Relaxed structures from a DFT study of P on O's site in LiTaO3 (R3c)

They can include metastable forms and reference structures, such as a clean host or a free molecule. Learned potentials proposed many of the starting structures, and made any amorphous part.

A periodic cell (Li16O47PTa16, charge -1), relaxed in HSE06:
80
Lattice="5.1374 -8.8982 0 -5.1374 -8.8982 0 -5.1374 -2.9661 -9.201" pbc="T T T"
Li -7.679 -7.405 -9.172
Li -5.129 -3.004 -9.175
Li -2.561 -7.441 -9.124
Ta -5.143 -14.838 -8.48
Ta -7.681 -10.385 -8.501
Ta -2.531 -10.424 -8.466
Ta -5.118 -6 -8.496
O -1.527 -11.821 -7.686
O -4.15 -19.568 -7.566
O -1.933 -8.812 -7.583
O -4.429 -4.456 -7.613
O -4.13 -16.166 -7.524
O -6.76 -15.054 -7.507
O -1.63 -15.067 -7.534
O -4.498 -13.315 -7.526
O -6.672 -11.709 -7.536
O -4.16 -10.608 -7.485
O -7.062 -8.871 -7.498
O -4.113 -7.253 -7.511
Li -5.036 -17.886 -7.043
Li -2.557 -13.376 -6.902
Li -5.093 -8.888 -6.856
Li -2.544 -4.501 -6.882
Ta -2.591 -16.32 -6.178
Ta 0.057 -12.003 -6.236
Ta -5.162 -11.881 -6.2
Ta -2.489 -7.453 -6.126
O -0.99 -13.311 -5.261
P -1.076 -10.281 -5.327
O -3.548 -17.596 -5.171
O -3.206 -14.794 -5.224
O -6.149 -13.18 -5.217
O -3.55 -12.167 -5.22
O -5.73 -10.347 -5.198
O -3.647 -8.652 -5.204
O -6.086 -7.615 -5.197
O -3.202 -5.882 -5.239
O -3.465 -3.2 -5.238
O -0.925 -7.413 -5.101
Li 2.51 -10.406 -4.571
Li -5.101 -5.961 -4.601
Li -5.082 -14.755 -4.523
Li -3.117 -10.481 -4.489
Ta -2.536 -13.359 -3.9
Ta -5.19 -8.839 -3.867
Ta -2.563 -4.47 -3.886
Ta 0.004 -8.858 -3.812
O -1.647 -17.975 -2.89
O -1.558 -14.658 -2.896
O -4.183 -13.536 -2.922
O 0.927 -13.546 -2.926
O -1.97 -11.822 -2.912
O -4.128 -10.157 -2.915
O 1.031 -10.166 -2.876
O -4.492 -7.343 -2.914
O 0.707 -7.255 -2.914
O -1.57 -5.732 -2.881
O -1.954 -2.906 -2.939
O -1.557 -9.011 -2.72
Li 0.002 -11.818 -2.395
Li 0.002 -2.952 -2.256
Li -2.557 -7.385 -2.244
Li 2.571 -7.397 -2.227
Ta 0.007 -14.815 -1.58
Ta -2.555 -10.374 -1.573
Ta 2.581 -10.394 -1.563
Ta 0.055 -5.939 -1.588
O -0.911 -1.719 -0.655
O -0.982 -16.125 -0.62
O -0.621 -13.301 -0.612
O -3.557 -11.707 -0.636
O 1.581 -11.693 -0.599
O -0.927 -10.616 -0.596
O -3.199 -8.856 -0.612
O 1.937 -8.84 -0.628
O -0.97 -7.23 -0.608
O 1.656 -6.155 -0.596
O -3.485 -6.136 -0.612
O -0.623 -4.391 -0.644
Li 0.014 -8.905 -0.005

A periodic cell (Li16O47PTa16, charge +7), relaxed in DD-RSH-CAM:
80
Lattice="5.1374 -8.8982 0 -5.1374 -8.8982 0 -5.1374 -2.9661 -9.201" pbc="T T T"
Li -2.597 -16.37 -9.149
Ta -2.574 -10.354 -9.122
Ta -5.04 -14.822 -8.496
Ta -7.669 -10.382 -8.452
Ta -5.23 -5.975 -8.458
Li -4.977 -17.795 -7.923
Li -7.678 -13.265 -7.906
O -4.103 -16.137 -7.483
O -6.763 -14.962 -7.491
O -6.558 -11.646 -7.481
O -7.09 -8.865 -7.461
O -1.754 -8.921 -7.518
O -4.532 -4.395 -7.469
O -4.197 -19.563 -7.431
O -1.631 -15.073 -7.408
O -4.502 -13.319 -7.436
O -4.1 -7.187 -7.413
O -2.943 -10.946 -7.243
Li -2.649 -13.52 -6.679
Li -5.272 -8.72 -6.75
P -2.236 -9.851 -6.409
Ta -2.626 -16.394 -6.18
Ta 0.246 -12.018 -6.16
Ta -2.521 -7.047 -6.2
Ta -5.228 -12.065 -6.047
O -1.114 -10.435 -5.569
O -3.213 -9.04 -5.563
O -1.036 -13.087 -5.25
O -5.594 -10.353 -5.248
O -6.066 -7.753 -5.179
O -3.626 -17.615 -5.1
O -3.121 -14.884 -5.092
O -6.165 -13.279 -5.072
O -3.575 -12.19 -5.081
O -1.041 -7.596 -5.12
O -3.308 -5.835 -5.077
O -3.469 -3.116 -5.048
Li -0.139 -14.894 -4.719
Li -2.588 -19.215 -4.64
Li -5.058 -14.865 -4.564
Li -2.731 -10.634 -4.149
Ta -2.579 -13.381 -3.834
Ta -5.241 -8.957 -3.81
Ta -0.03 -8.778 -3.807
Ta -2.581 -4.456 -3.78
Li -2.599 -16.283 -3.266
O -1.667 -18.022 -2.883
O -1.518 -14.695 -2.888
O -4.128 -10.199 -2.862
O 0.977 -10.175 -2.909
O -1.647 -9.207 -2.908
O -4.492 -7.432 -2.923
O 0.585 -7.354 -2.851
O -4.204 -13.627 -2.848
O 0.932 -13.499 -2.804
O -1.958 -11.865 -2.847
O -1.643 -5.777 -2.796
O -1.909 -2.929 -2.848
Li -5.069 -11.873 -2.304
Li -0.048 -11.785 -2.325
Li -2.607 -7.526 -2.308
Ta 0.068 -14.787 -1.673
Ta 2.54 -10.485 -1.625
Ta -2.567 -10.431 -1.558
Ta -0.135 -5.865 -1.582
O -0.885 -16.272 -0.592
O 1.537 -11.718 -0.604
O 1.795 -8.877 -0.63
O 1.604 -5.994 -0.553
O -0.585 -13.451 -0.464
O -3.63 -11.628 -0.527
O -0.961 -10.693 -0.543
O -3.074 -8.925 -0.491
O -0.96 -7.215 -0.527
O -3.554 -6.232 -0.514
O -0.673 -4.379 -0.549
O -1.045 -1.663 -0.503
Li -4.989 -9.017 -0.413
Li -2.555 -13.197 -0.116
Li -0.166 -8.98 -0.144

A periodic cell (Li16O47PTa16, charge +6, net moment 1 μB), relaxed in DD-RSH-CAM:
80
Lattice="5.1374 -8.8982 0 -5.1374 -8.8982 0 -5.1374 -2.9661 -9.201" pbc="T T T"
Ta -7.64 -10.312 -8.52
Ta -2.65 -10.345 -8.497
Ta -5.118 -6.037 -8.517
Ta -5.144 -14.806 -8.385
O -4.229 -19.382 -7.493
O -1.538 -15.034 -7.457
O -1.644 -11.738 -7.463
O -6.74 -11.604 -7.473
O -4.24 -10.605 -7.492
O -1.981 -8.909 -7.466
O -7.083 -8.803 -7.504
O -4.085 -7.253 -7.503
O -4.35 -4.455 -7.537
O -4.106 -16.06 -7.405
O -6.714 -15.084 -7.364
O -4.573 -13.308 -7.375
Li -5.173 -17.662 -7.149
Li -7.54 -13.373 -7.045
Li -2.66 -13.428 -7.034
Li -5.139 -8.883 -6.871
Ta 0.039 -11.913 -6.679
Ta -2.522 -16.37 -6.176
Ta -5.127 -11.753 -6.166
Ta -2.651 -7.441 -6.154
Li -5.145 -14.805 -5.426
O -3.098 -14.714 -5.24
O -6.258 -13.097 -5.229
O -5.786 -10.3 -5.161
O -3.624 -8.715 -5.162
O -0.941 -7.76 -5.206
O -6.075 -7.638 -5.16
O -3.582 -17.599 -5.133
O -0.796 -12.976 -5.06
O -3.562 -12.056 -5.101
O 1.331 -11.973 -5.05
O -3.188 -5.912 -5.114
Li -2.572 -19.26 -4.607
Li -5.129 -6.011 -4.583
Li -2.776 -10.334 -4.465
P 0.015 -11.975 -3.982
Ta -2.663 -13.425 -3.912
Ta -5.176 -8.877 -3.854
Ta -0.012 -8.74 -3.871
Ta -2.439 -4.475 -3.906
O -1.458 -11.861 -3.152
O 0.619 -10.603 -3.234
O 0.731 -13.13 -3.079
O -1.664 -18.065 -2.855
O -1.574 -14.606 -2.885
O -4.082 -10.155 -2.875
O -1.625 -9.157 -2.943
O -4.583 -7.314 -2.871
O -1.996 -2.917 -2.887
O -4.164 -13.533 -2.823
O 0.64 -7.417 -2.801
O -1.603 -5.721 -2.828
Li -5.069 -11.81 -2.361
Li 2.588 -7.461 -2.28
Li -2.649 -7.38 -2.342
Li -0.01 -11.822 -1.712
Ta 0.002 -5.906 -1.565
Ta -0.104 -14.832 -1.517
Ta 2.668 -10.436 -1.49
Ta -2.546 -10.288 -1.524
Li -5.117 -8.866 -0.757
O -3.545 -11.667 -0.664
O -1.039 -16.118 -0.586
O 1.54 -11.647 -0.551
O 1.949 -8.881 -0.624
O -3.177 -8.826 -0.6
O -1.017 -7.2 -0.583
O 1.605 -6.158 -0.562
O -3.551 -6.125 -0.63
O -0.63 -4.4 -0.579
O -0.902 -1.69 -0.562
O -0.612 -13.278 -0.537
O -0.943 -10.599 -0.54
Li -2.55 -13.32 -0.019
Li 2.507 -13.338 -0.022
Li 0.01 -8.897 -0.013

A periodic cell (Li16O47PTa16, charge +5), relaxed in DD-RSH-CAM:
80
Lattice="5.1374 -8.8982 0 -5.1374 -8.8982 0 -5.1374 -2.9661 -9.201" pbc="T T T"
Li -5.143 -11.861 -8.634
Ta -5.162 -6.008 -8.611
Ta -5.111 -14.804 -8.48
Ta -7.685 -10.411 -8.481
Ta -2.615 -10.373 -8.482
Li -5.132 -17.787 -8.115
O -4.108 -16.111 -7.563
O -6.762 -15.097 -7.565
O -7.111 -8.849 -7.558
O -4.191 -19.509 -7.512
O -1.6 -14.972 -7.471
O -4.556 -13.295 -7.467
O -6.679 -11.659 -7.463
O -1.516 -11.642 -7.518
O -4.19 -10.649 -7.466
O -1.955 -8.875 -7.548
O -4.193 -7.275 -7.49
O -4.403 -4.52 -7.488
Li -7.535 -13.409 -6.904
Li -2.61 -13.229 -6.896
Li -5.212 -8.995 -6.897
Ta 0.126 -12.084 -6.408
Ta -2.499 -16.17 -6.309
Ta -2.719 -7.43 -6.308
Ta -5.148 -11.866 -6.075
O -0.801 -7.752 -5.371
O -3.671 -17.647 -5.307
P -0.01 -9.031 -5.293
O -3.17 -14.789 -5.215
O -6.147 -13.176 -5.163
O -1.022 -13.055 -5.228
O -5.777 -10.337 -5.158
O -3.568 -8.699 -5.201
O -6.132 -7.676 -5.216
O -3.11 -5.921 -5.229
O -3.557 -3.18 -5.193
O -3.52 -12.061 -5.139
Li 0.002 -14.829 -4.58
Li 2.505 -10.405 -4.556
Li 0.053 -6.01 -4.581
Li -2.728 -10.327 -4.424
Ta -2.516 -13.31 -3.911
Ta -5.203 -8.864 -3.902
Ta -2.575 -4.494 -3.901
O -1.626 -18.028 -2.86
O -1.545 -14.631 -2.944
O -4.186 -13.576 -2.89
O 0.938 -13.598 -2.937
O -1.966 -11.809 -2.883
O -4.13 -10.184 -2.899
O -4.535 -7.366 -2.936
O -1.559 -5.737 -2.876
O -1.951 -2.926 -2.903
O 1 -10.243 -2.823
O -1.667 -9.126 -2.833
O 0.644 -7.362 -2.81
Li -5.133 -11.862 -2.677
Li -2.5 -16.278 -2.384
Li -0.008 -11.958 -2.39
Li -2.637 -7.373 -2.398
Ta -0.012 -8.916 -1.995
Ta -0.012 -14.834 -1.659
Ta 2.648 -10.491 -1.591
Ta -2.71 -10.407 -1.577
Ta 0.054 -5.83 -1.624
O -0.848 -10.379 -0.703
O 1.696 -8.89 -0.705
O -0.889 -7.444 -0.705
O -1.064 -16.086 -0.618
O -0.557 -13.304 -0.609
O -3.569 -11.767 -0.569
O 1.598 -11.678 -0.573
O -3.221 -8.907 -0.559
O -3.56 -6.225 -0.586
O 1.585 -6.129 -0.552
O -0.719 -4.426 -0.556
O -0.901 -1.666 -0.546
Li -0.031 -17.699 -0.217
Li -2.466 -13.384 -0.081
Li 2.454 -13.431 -0.096

A periodic cell (Li16O47PTa16, charge +4, net moment 1 μB), relaxed in DD-RSH-CAM:
80
Lattice="5.1374 -8.8982 0 -5.1374 -8.8982 0 -5.1374 -2.9661 -9.201" pbc="T T T"
Li -5.134 -11.865 -8.746
Ta -5.163 -6.014 -8.561
Ta -5.106 -14.807 -8.495
Ta -7.683 -10.417 -8.503
Ta -2.619 -10.365 -8.503
Li -5.138 -17.791 -7.883
O -4.119 -16.108 -7.569
O -6.76 -15.082 -7.584
O -7.101 -8.852 -7.586
O -1.972 -8.87 -7.574
O -4.177 -19.511 -7.538
O -1.611 -15.01 -7.472
O -4.549 -13.286 -7.506
O -6.671 -11.668 -7.504
O -1.52 -11.631 -7.535
O -4.2 -10.646 -7.505
O -4.161 -7.26 -7.484
O -4.434 -4.489 -7.473
Li -7.56 -13.407 -6.904
Li -2.6 -13.263 -6.894
Li -5.188 -8.971 -6.891
Ta 0.116 -12.038 -6.381
Ta -2.529 -16.223 -6.274
Ta -2.665 -7.432 -6.267
Ta -5.148 -11.865 -6.113
O -0.826 -7.74 -5.385
O -3.661 -17.634 -5.321
O -3.167 -14.782 -5.23
O -6.156 -13.17 -5.199
O -1.024 -13.031 -5.226
O -3.522 -12.068 -5.174
O -5.769 -10.332 -5.195
O -3.568 -8.704 -5.208
O -6.131 -7.684 -5.22
O -3.111 -5.913 -5.233
O -3.544 -3.166 -5.195
P -0.018 -9.014 -4.997
Li 0.039 -6.012 -4.582
Li -5.13 -5.931 -4.582
Li 2.517 -10.38 -4.546
Li -2.735 -10.349 -4.422
Ta -2.539 -13.312 -3.908
Ta -5.196 -8.884 -3.896
Ta -2.562 -4.47 -3.896
O -1.539 -14.616 -2.95
O -1.635 -18.047 -2.888
O -4.192 -13.568 -2.898
O 0.949 -13.605 -2.944
O -1.982 -11.793 -2.909
O -4.152 -10.203 -2.898
O -4.551 -7.369 -2.942
O -1.544 -5.736 -2.904
O -1.921 -2.938 -2.891
O 1.032 -10.36 -2.803
O -1.785 -9.078 -2.808
O 0.703 -7.319 -2.834
Li -5.129 -11.871 -2.535
Li -2.48 -16.286 -2.371
Li -0.036 -11.986 -2.372
Li -2.652 -7.342 -2.375
Ta -0.019 -8.935 -2.202
Ta -0.009 -14.834 -1.645
Ta 2.645 -10.489 -1.567
Ta -2.707 -10.403 -1.562
Ta 0.044 -5.847 -1.615
O -0.838 -10.389 -0.782
O 1.699 -8.881 -0.777
O -0.893 -7.447 -0.779
O -1.066 -16.098 -0.642
O -0.563 -13.284 -0.64
O -3.581 -11.763 -0.568
O -3.533 -6.225 -0.625
O 1.589 -6.115 -0.558
O -0.698 -4.418 -0.564
O 1.632 -11.695 -0.54
O -3.246 -8.921 -0.534
O -0.892 -1.671 -0.538
Li -0.037 -17.711 -0.144
Li -2.483 -13.374 -0.032
Li 2.483 -13.43 -0.044

A periodic cell (Li16O47PTa16, charge +3), relaxed in DD-RSH-CAM:
80
Lattice="5.1374 -8.8982 0 -5.1374 -8.8982 0 -5.1374 -2.9661 -9.201" pbc="T T T"
Li -5.134 -11.868 -8.827
Ta -5.109 -14.809 -8.506
Ta -7.677 -10.411 -8.524
Ta -2.622 -10.372 -8.52
Ta -5.159 -5.98 -8.501
Li -5.148 -17.788 -7.776
O -4.17 -19.498 -7.566
O -4.127 -16.107 -7.566
O -6.752 -15.075 -7.572
O -1.989 -8.865 -7.598
O -7.088 -8.847 -7.597
O -1.617 -15.032 -7.464
O -4.545 -13.281 -7.53
O -6.673 -11.672 -7.527
O -1.534 -11.619 -7.536
O -4.211 -10.644 -7.531
O -4.144 -7.239 -7.476
O -4.479 -4.429 -7.464
Li -7.61 -13.396 -6.905
Li -2.588 -13.29 -6.893
Li -5.166 -8.948 -6.895
Ta 0.094 -11.945 -6.325
Ta -2.557 -16.274 -6.244
Ta -2.622 -7.446 -6.243
Ta -5.153 -11.868 -6.136
O -0.856 -7.827 -5.392
O -3.651 -17.652 -5.322
O -3.166 -14.782 -5.234
O -6.154 -13.175 -5.216
O -1.024 -12.996 -5.212
O -3.529 -12.073 -5.194
O -5.768 -10.337 -5.211
O -3.583 -8.713 -5.22
O -6.133 -7.687 -5.216
O -3.107 -5.918 -5.229
O -3.526 -3.164 -5.2
P -0.021 -9.117 -4.915
Li 0.036 -6.075 -4.573
Li -5.129 -5.922 -4.607
Li 2.528 -10.378 -4.526
Li -2.731 -10.357 -4.428
Ta -2.566 -13.316 -3.908
Ta -5.186 -8.897 -3.895
Ta -2.55 -4.465 -3.897
O -1.54 -14.608 -2.955
O -1.637 -18.056 -2.905
O 0.956 -13.605 -2.949
O -4.197 -13.548 -2.893
O -1.994 -11.791 -2.919
O -4.163 -10.212 -2.898
O -4.554 -7.373 -2.943
O -1.539 -5.74 -2.915
O -1.902 -2.949 -2.886
O 1.058 -10.416 -2.808
O -1.827 -9.068 -2.823
O 0.732 -7.278 -2.84
Li -2.475 -16.289 -2.368
Li -0.049 -11.991 -2.369
Li -5.127 -11.868 -2.448
Ta -0.01 -8.935 -2.36
Li -2.649 -7.338 -2.368
Ta -0.006 -14.833 -1.644
Ta 2.646 -10.482 -1.556
Ta -2.692 -10.405 -1.555
Ta 0.03 -5.841 -1.595
O -0.84 -10.427 -0.813
O 1.743 -8.868 -0.801
O -0.927 -7.407 -0.797
O -1.061 -16.1 -0.653
O -0.569 -13.281 -0.648
O -3.58 -11.742 -0.554
O -3.525 -6.208 -0.639
O 1.587 -6.105 -0.559
O -0.673 -4.391 -0.562
O 1.646 -11.698 -0.526
O -3.243 -8.916 -0.538
O -0.889 -1.669 -0.538
Li -0.026 -17.724 -0.086
Li -2.507 -13.366 -0.004
Li 2.516 -13.413 -0.011

A periodic cell (Li16O47PTa16, charge +2, net moment 1 μB), relaxed in DD-RSH-CAM:
80
Lattice="5.1374 -8.8982 0 -5.1374 -8.8982 0 -5.1374 -2.9661 -9.201" pbc="T T T"
Li -2.603 -16.305 -9.173
Li -5.227 -11.913 -9.184
Ta -2.597 -10.615 -8.575
Ta -5.121 -14.824 -8.475
Ta -7.667 -10.384 -8.481
Ta -5.14 -6.06 -8.505
Li -4.984 -17.826 -7.996
O -1.538 -11.875 -7.68
O -4.162 -19.606 -7.576
O -4.067 -16.128 -7.552
O -4.365 -4.495 -7.642
O -6.745 -15.176 -7.478
O -1.567 -15.079 -7.475
O -4.546 -13.321 -7.481
O -6.643 -11.689 -7.532
O -4.132 -10.614 -7.451
O -7.09 -8.883 -7.459
O -4.042 -7.284 -7.528
Li -7.542 -13.386 -7.026
O -1.603 -9.219 -7.019
Li -2.591 -13.421 -6.873
Li -5.085 -8.899 -6.866
Ta 0.129 -12.155 -6.343
Ta -2.608 -16.34 -6.158
Ta -5.152 -11.84 -6.162
Ta -2.579 -7.309 -6.048
P -1.027 -10.044 -5.758
O -3.167 -14.761 -5.221
O -0.998 -13.166 -5.231
O -6.201 -13.144 -5.215
O -3.549 -12.11 -5.175
O -5.757 -10.328 -5.184
O -3.607 -8.661 -5.17
O -6.107 -7.636 -5.167
O -3.283 -5.835 -5.174
O -3.55 -3.159 -5.184
O -3.608 -17.56 -5.134
O -1.017 -7.415 -5.006
Li 2.475 -10.354 -4.652
Li -5.105 -14.717 -4.589
Li -0.079 -14.843 -4.55
Li -2.94 -10.432 -4.341
Ta -2.583 -13.325 -3.884
Ta -5.19 -8.86 -3.868
Ta -0.003 -8.751 -3.764
Ta -2.55 -4.446 -3.847
O -1.952 -11.764 -2.968
O -1.645 -17.985 -2.851
O -1.543 -14.612 -2.905
O -4.172 -13.551 -2.872
O 0.948 -13.537 -2.86
O -4.141 -10.156 -2.897
O 0.97 -10.164 -2.945
O -4.537 -7.353 -2.872
O 0.706 -7.262 -2.858
O -1.556 -5.685 -2.856
O -1.95 -2.89 -2.926
O -1.596 -9.086 -2.818
Li -2.518 -16.265 -2.372
Li -5.099 -11.833 -2.288
Li -0.013 -11.803 -2.346
Li -2.567 -7.422 -2.266
Ta 0.005 -14.795 -1.616
Ta -2.585 -10.384 -1.561
Ta 2.592 -10.447 -1.623
Ta 0.058 -5.929 -1.53
O -3.6 -11.713 -0.666
O 1.525 -11.668 -0.628
O -0.978 -10.654 -0.563
O 1.878 -8.882 -0.622
O -3.159 -8.846 -0.627
O -0.996 -7.219 -0.612
O -0.643 -4.416 -0.595
O -0.97 -1.758 -0.623
O -1.023 -16.055 -0.525
O -0.626 -13.359 -0.521
O -3.568 -6.146 -0.515
O 1.642 -6.138 -0.493
Li -2.574 -13.274 -0.06
Li -5.109 -8.917 -0.102

A periodic cell (Li16O47PTa16, charge +1), relaxed in DD-RSH-CAM:
80
Lattice="5.1374 -8.8982 0 -5.1374 -8.8982 0 -5.1374 -2.9661 -9.201" pbc="T T T"
Li -2.574 -16.311 -9.176
Li -5.194 -11.906 -9.187
Ta -5.121 -14.842 -8.489
Ta -2.569 -10.575 -8.543
Ta -7.673 -10.372 -8.493
Ta -5.116 -6.032 -8.526
O -1.522 -11.878 -7.717
O -4.139 -19.585 -7.56
O -4.057 -16.114 -7.554
O -4.04 -7.274 -7.553
O -4.414 -4.459 -7.634
O -6.749 -15.187 -7.522
O -1.569 -15.065 -7.507
O -4.551 -13.325 -7.512
O -6.657 -11.69 -7.543
O -4.134 -10.635 -7.468
O -7.074 -8.868 -7.486
Li -4.814 -17.823 -7.048
Li -7.591 -13.39 -6.969
O -1.67 -9.218 -7.026
Li -2.593 -13.39 -6.88
Li -5.078 -8.914 -6.874
Ta 0.105 -12.089 -6.301
Ta -2.552 -16.295 -6.169
Ta -5.173 -11.862 -6.179
Ta -2.567 -7.352 -6.084
P -1.226 -10.136 -5.65
O -3.598 -17.548 -5.222
O -3.157 -14.765 -5.22
O -6.21 -13.164 -5.239
O -0.981 -13.193 -5.218
O -3.595 -12.187 -5.182
O -5.737 -10.333 -5.198
O -3.656 -8.626 -5.189
O -6.088 -7.611 -5.172
O -3.245 -5.848 -5.205
O -3.534 -3.168 -5.185
O -0.986 -7.433 -5.068
Li -5.096 -14.737 -4.566
Li 2.487 -10.35 -4.641
Li -0.024 -14.823 -4.509
Li -3.071 -10.527 -4.413
Ta -2.554 -13.341 -3.875
Ta -5.182 -8.845 -3.862
Ta -2.558 -4.456 -3.854
Ta -0.018 -8.8 -3.828
O -1.959 -11.766 -2.967
O 0.976 -10.178 -2.981
O -1.663 -17.988 -2.889
O -1.536 -14.625 -2.898
O -4.156 -13.554 -2.871
O 0.949 -13.567 -2.891
O -4.137 -10.147 -2.905
O -4.534 -7.352 -2.879
O 0.69 -7.269 -2.908
O -1.542 -5.693 -2.869
O -1.951 -2.896 -2.937
O -1.566 -9.039 -2.772
Li -2.527 -16.273 -2.329
Li -5.101 -11.843 -2.282
Li -0.01 -11.842 -2.322
Li -2.56 -7.385 -2.25
Ta 0.013 -14.812 -1.56
Ta -2.558 -10.351 -1.581
Ta 2.587 -10.431 -1.629
Ta 0.071 -5.95 -1.554
O -3.587 -11.679 -0.663
O -0.964 -1.757 -0.653
O -1.022 -16.087 -0.575
O -0.628 -13.305 -0.606
O 1.532 -11.67 -0.646
O -0.965 -10.637 -0.581
O 1.908 -8.871 -0.628
O -3.172 -8.839 -0.625
O -0.971 -7.223 -0.608
O -3.499 -6.147 -0.591
O -0.608 -4.413 -0.614
O 1.664 -6.143 -0.516
Li -2.567 -13.254 -0.081
Li -5.116 -8.926 -0.042

A periodic cell (Li16O47PTa16, net moment 1 μB), relaxed in DD-RSH-CAM:
80
Lattice="5.1374 -8.8982 0 -5.1374 -8.8982 0 -5.1374 -2.9661 -9.201" pbc="T T T"
Li -2.575 -16.311 -9.178
Li -2.55 -7.417 -9.147
Ta -5.137 -14.834 -8.489
Ta -7.695 -10.383 -8.489
Ta -2.528 -10.433 -8.457
Ta -5.131 -6.024 -8.527
O -1.507 -11.804 -7.675
O -4.414 -4.46 -7.652
O -4.159 -19.559 -7.534
O -4.103 -16.134 -7.528
O -6.749 -15.093 -7.513
O -1.6 -15.068 -7.522
O -4.525 -13.316 -7.526
O -6.676 -11.694 -7.529
O -4.151 -10.638 -7.483
O -7.086 -8.87 -7.49
O -1.908 -8.882 -7.492
O -4.094 -7.243 -7.54
Li -5.018 -17.828 -7.062
Li -7.621 -13.422 -6.912
Li -2.579 -13.365 -6.9
Li -5.092 -8.903 -6.865
Ta 0.119 -12.106 -6.29
Ta -2.586 -16.316 -6.175
Ta -5.171 -11.885 -6.202
Ta -2.527 -7.425 -6.135
P -1.112 -10.322 -5.291
O -3.577 -17.571 -5.177
O -3.171 -14.784 -5.217
O -0.964 -13.255 -5.246
O -6.171 -13.178 -5.226
O -3.569 -12.198 -5.218
O -5.702 -10.351 -5.196
O -3.664 -8.632 -5.218
O -6.097 -7.625 -5.19
O -3.193 -5.873 -5.233
O -3.483 -3.208 -5.225
O -0.953 -7.509 -5.112
Li -5.102 -14.773 -4.567
Li -3.206 -10.482 -4.551
Li 2.514 -10.393 -4.588
Li -5.11 -5.955 -4.567
Ta -2.56 -13.351 -3.879
Ta -5.194 -8.831 -3.868
Ta -2.548 -4.47 -3.864
Ta 0.037 -8.805 -3.753
O -1.648 -17.998 -2.897
O -1.544 -14.63 -2.898
O 0.95 -13.57 -2.911
O -4.167 -13.531 -2.893
O -1.953 -11.801 -2.937
O 1.013 -10.174 -2.902
O -4.109 -10.133 -2.928
O -4.515 -7.344 -2.908
O 0.721 -7.226 -2.903
O -1.542 -5.727 -2.886
O -1.967 -2.906 -2.937
O -1.521 -9.004 -2.704
Li -5.129 -11.828 -2.289
Li 0.007 -11.848 -2.336
Li -2.561 -7.384 -2.247
Li 2.608 -7.383 -2.218
Ta 0.006 -14.816 -1.575
Ta -2.558 -10.369 -1.583
Ta 2.58 -10.39 -1.566
Ta 0.056 -5.936 -1.559
O -3.573 -11.688 -0.66
O -0.93 -1.73 -0.654
O -1.007 -16.111 -0.627
O -0.607 -13.305 -0.608
O 1.564 -11.678 -0.61
O -0.946 -10.634 -0.593
O -3.179 -8.853 -0.609
O 1.947 -8.845 -0.633
O -0.977 -7.203 -0.592
O -3.502 -6.158 -0.599
O 1.645 -6.151 -0.566
O -0.627 -4.391 -0.639
Li -5.138 -8.923 -0.026
Li 0.007 -8.909 -0.007

A periodic cell (Li16O47PTa16, charge -1), relaxed in DD-RSH-CAM:
80
Lattice="5.1374 -8.8982 0 -5.1374 -8.8982 0 -5.1374 -2.9661 -9.201" pbc="T T T"
Li -7.681 -7.407 -9.18
Li -5.129 -3.007 -9.178
Li -2.56 -7.444 -9.129
Ta -5.142 -14.84 -8.48
Ta -7.681 -10.385 -8.5
Ta -2.532 -10.422 -8.467
Ta -5.12 -6.004 -8.496
O -1.522 -11.805 -7.689
O -4.14 -19.585 -7.567
O -1.954 -8.807 -7.587
O -4.449 -4.462 -7.616
O -4.121 -16.15 -7.519
O -6.749 -15.068 -7.503
O -1.622 -15.084 -7.532
O -4.514 -13.317 -7.522
O -6.661 -11.693 -7.534
O -4.15 -10.626 -7.483
O -7.084 -8.872 -7.494
O -4.108 -7.236 -7.511
Li -5.03 -17.892 -7.063
Li -2.555 -13.378 -6.913
Li -5.09 -8.886 -6.863
Li -2.546 -4.509 -6.894
Ta -2.592 -16.32 -6.175
Ta 0.062 -12.016 -6.238
Ta -5.161 -11.883 -6.199
Ta -2.487 -7.451 -6.125
O -0.997 -13.302 -5.258
P -1.064 -10.271 -5.322
O -3.555 -17.578 -5.163
O -3.19 -14.795 -5.22
O -6.158 -13.164 -5.215
O -3.559 -12.181 -5.215
O -5.706 -10.347 -5.199
O -3.654 -8.634 -5.204
O -6.096 -7.631 -5.193
O -3.187 -5.882 -5.237
O -3.474 -3.215 -5.235
O -0.938 -7.415 -5.089
Li 2.504 -10.407 -4.577
Li -5.103 -5.962 -4.617
Li -5.083 -14.756 -4.534
Li -3.133 -10.486 -4.509
Ta -2.537 -13.357 -3.898
Ta -5.186 -8.839 -3.868
Ta -2.563 -4.47 -3.884
Ta 0.01 -8.846 -3.792
O -1.633 -17.993 -2.887
O -1.55 -14.641 -2.893
O -4.174 -13.55 -2.92
O 0.937 -13.562 -2.922
O -1.982 -11.829 -2.903
O 1.037 -10.151 -2.87
O -4.111 -10.143 -2.922
O -4.511 -7.343 -2.912
O 0.694 -7.247 -2.904
O -1.561 -5.716 -2.88
O -1.977 -2.905 -2.938
O -1.543 -9.018 -2.706
Li 0.003 -11.819 -2.408
Li -2.555 -7.386 -2.251
Li 0.002 -2.952 -2.264
Li 2.573 -7.396 -2.235
Ta 0.007 -14.815 -1.579
Ta -2.555 -10.376 -1.574
Ta 2.581 -10.394 -1.561
Ta 0.054 -5.936 -1.584
O -0.921 -1.731 -0.654
O -0.992 -16.109 -0.619
O -0.6 -13.304 -0.606
O -3.566 -11.689 -0.635
O 1.574 -11.676 -0.593
O -0.938 -10.632 -0.591
O -3.182 -8.859 -0.609
O 1.953 -8.839 -0.63
O -0.979 -7.211 -0.604
O -3.495 -6.155 -0.611
O 1.645 -6.166 -0.593
O -0.608 -4.39 -0.642
Li 0.014 -8.905 -0.018
